Computed properties of IrCu2Al (I4/mmm)

This crystal was modelled from NiCu2Al (I4/mmm) by replacing Ni by Ir.

Method
The DFT code relaxed the cell in r2SCAN, with the DFT code's soft PAW datasets, plane waves to 500 eV, Gaussian smearing of 0.1 eV. A copy was also relaxed with the hybrid HSE06.

Computing times, on virtual CPUs of a shared AMD EPYC server
Method | k-points | One run
r2SCAN | 11×11×11 | 39 s on 1 CPU
r2SCAN+rVV10 | 11×11×11 | 70 s on 1 CPU
HSE06 | 9×9×9 | 39 s on 4 CPUs
One run is the wall time to compute the 4-atom cell from scratch, at fixed geometry with those k-points, plus any analysis of its bands, orbitals and charges, which differs between methods.

The plasma energy is the unscreened one, from the bands' slopes on the Fermi surface, which was sampled on a fine grid of its own, and not on the k-mesh. It is not the plasmon's energy, which is shifted by transitions between bands. Among metals that have been measured, Drude fits to optical data mostly come within 10% of such values for simple and noble metals. They are up to about 40% lower for transition metals and their compounds, and lower still for strongly correlated ones. The mean over directions is a root mean square. Spin-orbit coupling can matter with Ir: in tests on metals with 5d elements, it lowered the plasma energy by 5% typically and 17% at most. The product ρλ of resistivity and mean free path follows from the Fermi surface alone, which was sampled on a fine grid of its own, and not on the k-mesh. It assumes one mean free path λ for all electrons, and gives neither ρ nor λ by itself. The smaller it is, the less resistivity a thin film's or wire's surfaces add. As a guide to real films it is rough: among metals that have been measured, fits to resistivity against thickness match it for some, and are larger for most, at times tenfold. The mean over directions is a harmonic one. Spin-orbit coupling can matter with Ir: in tests on W and Pt, it raised ρλ by 10 to 25%. HSE06 tends to make a metal's bands too wide and its moments too large, so a GGA is often nearer to measurement.

Structure
data_IrCu2Al
_symmetry_space_group_name_H-M 'I4/mmm'
_symmetry_Int_Tables_number 139
_cell_length_a 3.608
_cell_length_b 3.608
_cell_length_c 7.853
_cell_angle_alpha 90
_cell_angle_beta 90
_cell_angle_gamma 90
loop_
_atom_site_label
_atom_site_fract_x
_atom_site_fract_y
_atom_site_fract_z
Al1 0 0 0.5
Ir1 0 0 0
Cu1 0 0.5 0.25

Stability
At 0 K, PBEsol in a DFT program finds no imaginary vibration at the zone centre, though the machine-learned potential MACE-MPA-0 finds it unstable against strain.

Properties
Formation energy (eV/atom): r2SCAN gives −0.263, HSE06 gives −0.277
Volume per atom (Å³): r2SCAN gives 12.78, HSE06 gives 12.96
Drude plasma energy (mean over directions), in eV: r2SCAN gives 5.96
Resistivity times mean free path, ρλ (mean over directions), in 10⁻¹⁶ Ω m²: r2SCAN gives 8.85

It has no band gap in r2SCAN. It has none in HSE06 either.